Relaxed structures: AgCu8Sn3

One point defect at a time was put into AgCu8Sn3: Cu vacancy (site 3 of 5); Ag-on-Sn antisite (next to 12 Cu). The perfect cell has 48 atoms. Its lattice was held, and the atoms relaxed.

AgCu8Sn3 (C2), relaxed in r2SCAN:
{"group": "C2", "cell": {"a": 5.481, "b": 5.481, "c": 11.935, "beta": 103.27}, "sites": [["Ag", "2b", 0, 0.75, 0.5], ["Cu", "2a", 0, 0.5, 0], ["Cu", "2b", 0, 0.25, 0.5], ["Cu", "4c", 0.1593, 0, 0.3188], ["Cu", "4c", 0.1694, 0.2499, 0.8386], ["Cu", "4c", 0.1695, 0.75, 0.8389], ["Sn", "2a", 0, 0, 0], ["Sn", "4c", 0.1611, 0.5, 0.3224]]}

AgCu8Sn3 (C2), relaxed in PBEsol:
{"group": "C2", "cell": {"a": 5.441, "b": 5.441, "c": 11.894, "beta": 103.22}, "sites": [["Ag", "2b", 0, 0.75, 0.5], ["Cu", "2a", 0, 0.5, 0], ["Cu", "2b", 0, 0.25, 0.5], ["Cu", "4c", 0.1602, 0, 0.3203], ["Cu", "4c", 0.169, 0.2501, 0.8381], ["Cu", "4c", 0.1692, 0.75, 0.8385], ["Sn", "2a", 0, 0, 0], ["Sn", "4c", 0.1616, 0.5, 0.3231]]}

A neutral Cu vacancy (site 3 of 5) in AgCu8Sn3 (C2), 48-atom cell, relaxed in r2SCAN:
47
Lattice="-7.751 0 0 0 7.751 0 1.9377 1.9377 -11.6158" pbc="T T T"
Sn -1.935 1.953 -11.583
Cu -3.895 3.875 -11.594
Cu 0.02 3.876 -11.598
Sn -1.935 5.798 -11.589
Cu -5.815 3.878 -9.81
Cu -3.91 5.81 -9.755
Cu -5.814 7.75 -9.806
Cu -3.91 1.943 -9.748
Cu 0.036 1.944 -9.749
Cu -1.935 3.88 -9.717
Cu 0.032 5.808 -9.748
Cu -1.936 7.748 -9.726
Cu -5.809 1.938 -7.941
Cu -1.941 1.938 -7.913
Sn -3.89 3.893 -7.869
Sn 0.015 3.878 -7.862
Cu -5.818 5.814 -7.936
Cu -1.932 5.815 -7.904
Sn -3.886 7.736 -7.879
Sn 0.01 7.75 -7.872
Cu -3.88 1.937 -5.862
Cu 0.003 1.937 -5.837
Ag -5.808 3.927 -5.796
Ag -1.943 3.921 -5.806
Ag -5.806 7.7 -5.807
Ag -1.945 7.705 -5.81
Cu -0.002 5.814 -5.717
Cu -3.873 5.813 -5.637
Sn -5.783 1.933 -3.796
Sn -1.969 1.934 -3.801
Cu -0.001 3.827 -3.701
Cu -3.876 3.924 -3.73
Cu -3.877 7.7 -3.728
Cu 0 7.799 -3.704
Sn -5.922 5.816 -3.595
Sn -1.83 5.816 -3.6
Cu -3.876 1.937 -1.886
Cu 0 1.937 -1.905
Cu -5.756 3.799 -1.874
Cu -1.994 3.8 -1.879
Cu -3.875 5.813 -1.855
Cu -5.755 7.824 -1.867
Cu -1.996 7.825 -1.874
Sn -0.003 3.935 -0.114
Sn -0.003 7.691 -0.112
Cu -5.784 5.813 -0.002
Cu -1.967 5.813 -0.002

A neutral Cu vacancy (site 3 of 5) in AgCu8Sn3 (C2), 48-atom cell, relaxed in PBEsol:
47
Lattice="-7.6952 0 0 0 7.6952 0 1.9238 1.9238 -11.579" pbc="T T T"
Cu -3.871 3.847 -11.559
Cu 0.024 3.848 -11.561
Sn -1.922 1.94 -11.542
Sn -1.922 5.756 -11.547
Cu -5.772 3.849 -9.779
Cu -5.771 7.695 -9.765
Cu -3.887 1.928 -9.711
Cu 0.042 1.928 -9.715
Cu -1.922 3.851 -9.681
Cu -3.888 5.769 -9.72
Cu 0.038 5.768 -9.712
Cu -1.923 7.693 -9.689
Cu -5.765 1.923 -7.89
Cu -1.929 1.925 -7.869
Cu -5.778 5.773 -7.888
Cu -1.916 5.772 -7.863
Sn 0.016 3.847 -7.832
Sn -3.863 3.867 -7.836
Sn -3.856 7.678 -7.842
Sn 0.008 7.697 -7.838
Cu -3.852 1.923 -5.846
Cu 0.003 1.923 -5.816
Ag -5.767 3.898 -5.776
Ag -1.928 3.893 -5.787
Ag -5.766 7.645 -5.785
Ag -1.929 7.649 -5.787
Cu -0.001 5.772 -5.718
Cu -3.846 5.771 -5.634
Sn -5.735 1.92 -3.792
Sn -1.962 1.921 -3.797
Cu -0.001 3.789 -3.71
Cu -3.848 3.904 -3.733
Cu -3.849 7.637 -3.732
Cu 0 7.753 -3.712
Sn -5.894 5.773 -3.583
Sn -1.803 5.773 -3.588
Cu -3.848 1.924 -1.881
Cu -0.001 1.923 -1.903
Cu -5.709 3.77 -1.872
Cu -1.985 3.77 -1.876
Cu -3.847 5.771 -1.857
Cu -5.708 7.77 -1.866
Cu -1.987 7.771 -1.872
Sn -0.003 3.919 -0.125
Sn -0.002 7.624 -0.124
Cu -5.737 5.772 -0.003
Cu -1.958 5.771 -0.002

A neutral Ag-on-Sn antisite (next to 12 Cu) in AgCu8Sn3 (C2), 48-atom cell, relaxed in r2SCAN:
48
Lattice="-7.751 0 0 0 7.751 0 1.9377 1.9377 -11.6158" pbc="T T T"
Cu -3.879 3.872 -11.612
Sn -5.812 5.814 -11.613
Cu -3.882 1.935 -9.771
Cu 0.005 1.936 -9.771
Cu -5.813 3.865 -9.776
Cu -5.812 7.759 -9.772
Cu -1.936 3.884 -9.738
Cu -3.865 5.817 -9.73
Cu -0.01 5.817 -9.732
Cu -1.937 7.743 -9.736
Cu -5.814 1.936 -8.003
Cu -1.937 1.935 -7.921
Sn -3.875 3.873 -7.882
Sn 0.001 3.873 -7.883
Cu -5.815 5.816 -7.927
Cu -1.936 5.817 -7.868
Sn -3.875 7.755 -7.873
Sn 0 7.755 -7.874
Cu -3.872 1.94 -5.826
Cu -0.002 1.94 -5.808
Ag -5.816 3.87 -5.83
Ag -1.934 3.872 -5.808
Cu -3.874 5.812 -5.808
Cu -0.002 5.81 -5.79
Ag -5.818 7.756 -5.808
Ag -1.933 7.753 -5.786
Sn -5.817 1.937 -3.741
Sn -1.935 1.937 -3.733
Cu -3.879 3.874 -3.747
Cu 0.003 3.874 -3.695
Sn -5.817 5.813 -3.743
Sn -1.935 5.812 -3.733
Cu -3.879 7.752 -3.689
Cu 0.002 7.752 -3.613
Cu -3.879 1.948 -1.884
Cu -5.806 3.875 -1.88
Cu -1.946 3.874 -1.877
Cu -3.88 5.802 -1.886
Cu 0.002 1.933 -1.845
Cu 0.003 5.82 -1.845
Cu -5.822 7.75 -1.844
Cu -1.927 7.751 -1.84
Ag 0.001 -0.001 0
Cu -1.933 1.933 0
Sn -3.876 3.876 0
Cu -5.817 5.817 0
Cu -1.934 5.817 -0.004
Sn -3.876 7.75 -0.003

A neutral Ag-on-Sn antisite (next to 12 Cu) in AgCu8Sn3 (C2), 48-atom cell, relaxed in PBEsol:
48
Lattice="-7.6952 0 0 0 7.6952 0 1.9238 1.9238 -11.579" pbc="T T T"
Cu -3.855 3.84 -11.576
Sn -5.771 5.772 -11.576
Cu -3.86 1.922 -9.735
Cu 0.01 1.922 -9.735
Cu -5.771 3.831 -9.742
Cu -1.924 3.855 -9.706
Cu -3.837 5.774 -9.696
Cu -0.01 5.775 -9.698
Cu -5.77 7.709 -9.738
Cu -1.923 7.688 -9.704
Cu -5.772 1.922 -7.939
Cu -1.923 1.921 -7.884
Sn 0.001 3.845 -7.852
Cu -5.773 5.774 -7.889
Sn -3.847 3.845 -7.848
Cu -1.922 5.775 -7.829
Sn -3.848 7.699 -7.843
Sn 0 7.699 -7.844
Cu -3.847 1.926 -5.803
Cu 0 1.924 -5.789
Ag -5.776 3.845 -5.807
Ag -1.917 3.841 -5.789
Cu -3.846 5.77 -5.789
Cu -0.002 5.77 -5.776
Ag -5.774 7.698 -5.789
Ag -1.921 7.7 -5.772
Cu -3.851 3.846 -3.75
Sn -5.775 1.923 -3.735
Sn -1.921 1.923 -3.727
Cu 0.002 3.847 -3.695
Sn -5.775 5.772 -3.736
Sn -1.922 5.771 -3.731
Cu -3.85 7.696 -3.69
Cu 0.002 7.695 -3.64
Cu -3.851 1.934 -1.881
Cu -5.765 3.847 -1.875
Cu -1.931 3.847 -1.873
Cu -3.85 5.761 -1.883
Cu 0.001 1.913 -1.844
Cu 0.001 5.784 -1.844
Cu -5.786 7.694 -1.841
Cu -1.907 7.694 -1.837
Ag 0.001 -0.001 0
Cu -1.916 1.916 0
Sn -3.848 3.848 0
Cu -5.779 5.779 0
Cu -1.916 5.779 -0.003
Sn -3.848 7.694 -0.003
